Trigonal HfZr4S5Se5 from first principles

HfZr4S5Se5 was built from HfTi4S5Se5 (P3m1; itself made from HfTi4Se10 by substitution) by replacing Ti by Zr.

How was it computed?
Structure relaxed by PBE+D3(BJ) in the program GPAW. Also run on that structure: the hybrid HSE06 (VASP) and r2SCAN (VASP).

Computing times, on virtual CPUs of a shared server
Method | k-points | One run
PBE+D3(BJ) (GPAW) | 10×10×1 | 2.6 min on 8 CPUs
r2SCAN (VASP) | 10×10×1 | not given
HSE06 (VASP) | 6×6×1 | not given
One run is the wall time to compute the 15-atom cell from scratch, at fixed geometry with those k-points, plus any analysis of its bands, orbitals and charges, which differs between methods.

The formation energy's elemental references include the S8 molecule.

What does the calculation predict?
Property | Method and value
Band gap (eV) | PBE+D3(BJ) gives 0.14, HSE06 gives 0.83, r2SCAN gives 0.42
Formation energy (eV/atom) | PBE+D3(BJ) gives −1.518
Volume per atom (Å³) | PBE+D3(BJ) gives 22.93
Harmonic-mean electron mass (m_e) | r2SCAN gives 0.574
Harmonic-mean hole mass (m_e) | r2SCAN gives 0.29

The tight-binding model GFN1-xTB has no result, as it relaxes the crystal to another structure.

Where are the atoms?
The crystal is trigonal (P3m1). Its primitive cell in extended XYZ format, in Å:
15
Lattice="3.6771 0 0 -1.8385 3.1845 0 0 0 29.3768" pbc="T T T"
S 1.839 1.061 7.318
S 1.839 1.061 1.444
S 1.839 1.061 19.085
S 0 2.123 28.027
S 0 2.123 10.195
Zr 0 0 8.756
Zr 0 0 2.851
Zr 0 0 26.621
Zr 0 0 20.494
Se 1.839 1.061 24.972
Se 1.839 1.061 13.036
Se 0 2.123 4.498
Se 0 2.123 22.142
Se 0 2.123 16.246
Hf 0 0 14.641

Hf has 6 Se at 2.66 Å.